Relaxed structures: Mn2CoAuP2

In Mn2CoAuP2, every Mn atom was replaced by Ti or Cu. Each began in the structure of Mn2CoAuP2, and the atoms and the lattice relaxed within its symmetry.

Ti2CoAuP2 (Pmn21), held on the lattice of Mn2CoAuP2, relaxed in PBE (VASP):
{"group": "Pmn2_1", "cell": {"a": 3.729, "b": 6.22, "c": 7.142}, "sites": [["Au", "2a", 0, 0.6187, 0.0609], ["Co", "2a", 0, 0.0917, 0.4395], ["P", "2a", 0, 0.0094, 0.1308], ["P", "2a", 0, 0.4842, 0.3709], ["Ti", "2a", 0, 0.2077, 0.8294], ["Ti", "2a", 0, 0.7232, 0.6685]]}
